Relaxed structures: YCuOTe

Films of YCuOTe with (11-20) faces were cut to different thicknesses. Each has the bulk's composition, and bare surfaces. Indices refer to the conventional cell of the ordered crystal (P3m1). The in-plane lattice was held at the bulk's, and all atoms relaxed.

The (11-20) surface of YCuOTe (P3m1), 4.0 Å film, relaxed in PBE (VASP):
8
Lattice="6.178 0 0 0 6.9382 0 0 0 15.0029" pbc="T T F"
Te 3.551 5.494 5.759
Y 0.491 5.492 6.425
O 0.736 0.288 7.503
Cu 2.878 0.29 7.501
O 0.736 3.757 7.5
Cu 2.878 3.759 7.501
Y 0.491 2.023 8.578
Te 3.551 2.025 9.244

The (11-20) surface of YCuOTe (P3m1), 6.0 Å film, relaxed in PBE (VASP):
12
Lattice="6.178 0 0 0 6.9382 0 0 0 17.0057" pbc="T T F"
Te 3.389 6.048 5.881
Y 0.339 5.556 6.669
O 0.753 3.598 6.975
Cu 2.883 3.955 7.14
Y 0.764 2.15 8.503
Te 3.827 2.055 8.503
Cu 3.21 6.317 8.503
O 0.441 6.669 8.503
Cu 2.883 3.955 9.866
O 0.753 3.598 10.03
Y 0.339 5.556 10.337
Te 3.389 6.048 11.125

The (11-20) surface of YCuOTe (P3m1), 8.0 Å film, relaxed in PBE (VASP):
16
Lattice="6.178 0 0 0 6.9382 0 0 0 19.0086" pbc="T T F"
Te 3.261 5.683 5.581
Y 0.262 5.59 6.657
Cu 2.779 4.085 7.488
Cu 3.383 6.472 8.035
O 0.658 4.116 8.07
O 0.516 0.007 8.176
Te 3.753 2.041 8.581
Y 0.701 2.072 9.059
Y 0.701 5.541 9.949
Te 3.753 5.51 10.427
O 0.516 3.476 10.832
O 0.658 0.647 10.939
Cu 3.383 3.003 10.974
Cu 2.779 0.616 11.52
Y 0.262 2.121 12.351
Te 3.261 2.213 13.427
